Relaxed structures: Pb2AlNbO6

Biaxial strain was applied to Pb2AlNbO6 in the (001) plane. Positive strain is tensile. Indices refer to the conventional cell of the ordered crystal (P4/mmm). The atoms and the rest of the lattice relaxed, so that the only stress is the imposed one.

Pb2AlNbO6 (P4/mmm), -1% biaxial strain in the (001) plane, relaxed in PBE (VASP):
{"group": "P4/mmm", "cell": {"a": 3.944, "c": 7.962}, "sites": [["Al", "1b", 0, 0, 0.5], ["Nb", "1a", 0, 0, 0], ["O", "2e", 0, 0.5, 0.5], ["O", "2f", 0, 0.5, 0], ["O", "2g", 0, 0, 0.2523], ["Pb", "2h", 0.5, 0.5, 0.2831]]}

Pb2AlNbO6 (P4/mmm), +1% biaxial strain in the (001) plane, relaxed in PBE (VASP):
{"group": "P4/mmm", "cell": {"a": 4.024, "c": 7.826}, "sites": [["Al", "1b", 0, 0, 0.5], ["Nb", "1a", 0, 0, 0], ["O", "2e", 0, 0.5, 0.5], ["O", "2f", 0, 0.5, 0], ["O", "2g", 0, 0, 0.2535], ["Pb", "2h", 0.5, 0.5, 0.2824]]}

Pb2AlNbO6 (P4/mmm), +2% biaxial strain in the (001) plane, relaxed in PBE (VASP):
{"group": "P4/mmm", "cell": {"a": 4.064, "c": 7.766}, "sites": [["Al", "1b", 0, 0, 0.5], ["Nb", "1a", 0, 0, 0], ["O", "2e", 0, 0.5, 0.5], ["O", "2f", 0, 0.5, 0], ["O", "2g", 0, 0, 0.2539], ["Pb", "2h", 0.5, 0.5, 0.282]]}

Pb2AlNbO6 (P4/mmm), +2% biaxial strain in the (001) plane, other dimensions held, relaxed in PBE (VASP):
{"group": "P4/mmm", "cell": {"a": 4.064, "c": 7.891}, "sites": [["Al", "1b", 0, 0, 0.5], ["Nb", "1a", 0, 0, 0], ["O", "2e", 0, 0.5, 0.5], ["O", "2f", 0, 0.5, 0], ["O", "2g", 0, 0, 0.2526], ["Pb", "2h", 0.5, 0.5, 0.2831]]}
